Computed properties of La2PtAu (Amm2)

The starting structure is that of LaAu (Cmcm), with half of the Au replaced by Pt in one ordered arrangement.

Method
The geometry is from PBEsol (Quantum ESPRESSO, 45 Ry cutoff) under symmetry constraints. Values from the machine-learned potential PET-OMat-S follow a separate relaxation.

Computing times, on virtual CPUs of a shared server
Method | k-points | One run
PBEsol (Quantum ESPRESSO) | 9×11×11 | 2.7 min on 8 CPUs
PET-OMat-S | n/a | under 1 s on 1 CPU
One run is the wall time to compute the 4-atom cell from scratch, at fixed geometry with those k-points, plus any analysis of its bands, orbitals and charges, which differs between methods.

The density of states is a broadened average over interpolated bands, and can be 20% or more from the value at the Fermi level itself. The Fermi velocity is from interpolated bands, which at times puts it 10 to 20% too low.

Properties
Property | Method and value
Formation energy (eV/atom) | PBEsol gives −0.927, PET-OMat-S gives −1.014
Volume per atom (Å³) | PBEsol gives 25.42, PET-OMat-S gives 26.77
Bulk modulus (GPa) | PET-OMat-S gives 75
Density of states at E_F (states/eV per atom) | PBEsol gives 0.82
Mean Fermi velocity (10⁵ m/s) | PBEsol gives 4.6

It has no band gap in PBEsol. PBEsol in the program GPAW has no result, as it didn't converge within the allowed steps.

Stability
At 0 K, PET-OMat-S finds no imaginary vibration in a supercell of 32 atoms.

Structure
data_La2PtAu
_symmetry_space_group_name_H-M 'Amm2'
_symmetry_Int_Tables_number 38
_cell_length_a 4.603
_cell_length_b 3.947
_cell_length_c 11.19
_cell_angle_alpha 90
_cell_angle_beta 90
_cell_angle_gamma 90
loop_
_atom_site_label
_atom_site_fract_x
_atom_site_fract_y
_atom_site_fract_z
La1 0.5 0 0.8618
La2 0 0 0.1347
Pt1 0.5 0 0.5905
Au1 0 0 0.413